Crystal record: BaSrRh2O6 (P4/mmm)

BaSrRh2O6 was built from BaSrIr2O6 (P4/mmm; itself made from SrIrO3 by substitution) by replacing Ir by Rh.

How was it computed?
Structure relaxed by PBEsol in the program Quantum ESPRESSO. Also run on that structure: LAK (VASP). Relaxed separately: the machine-learned potential SevenNet-l3i5.

Computing times, on virtual CPUs of a shared server
Method | k-points | One run
PBEsol (Quantum ESPRESSO) | 8×8×4 | 1.7 min on 6 CPUs
LAK (VASP) | 8×8×4 | not given
HSE06 (VASP) | 4×4×2 | not given
SevenNet-l3i5 | n/a | under 1 s on 1 CPU
One run is the wall time to compute the 10-atom cell from scratch, at fixed geometry with those k-points, plus any analysis of its bands, orbitals and charges, which differs between methods.

A machine-learned potential finds that this structure, once disturbed, distorts and gains at least 31 meV per atom. The density of states is a broadened average over interpolated bands, and can be 20% or more from the value at the Fermi level itself.

Where are the atoms?
The crystal is tetragonal (P4/mmm). Its primitive cell in extended XYZ format, in Å:
10
Lattice="3.9701 0 0 0 3.9701 0 0 0 7.8743" pbc="T T T"
O 1.985 0 5.805
O 1.985 1.985 0
O 0 1.985 5.805
O 1.985 0 2.069
O 1.985 1.985 3.937
O 0 1.985 2.069
Sr 0 0 3.937
Ba 0 0 0
Rh 1.985 1.985 5.901
Rh 1.985 1.985 1.974

What does the calculation predict?
Property | Method and value
Formation energy (eV/atom) | PBEsol gives −1.621
Volume per atom (Å³) | PBEsol gives 12.41, SevenNet-l3i5 gives 13.18
Density of states at E_F (states/eV per atom) | PBEsol gives 1.13, LAK gives 1.02

It has no band gap in PBEsol, and the states at the Fermi level are mainly Rh d and O p.

What is known of its stability?
At 0 K, SevenNet-l3i5 finds it unstable, with imaginary vibration at the zone centre (down to 181i cm⁻¹).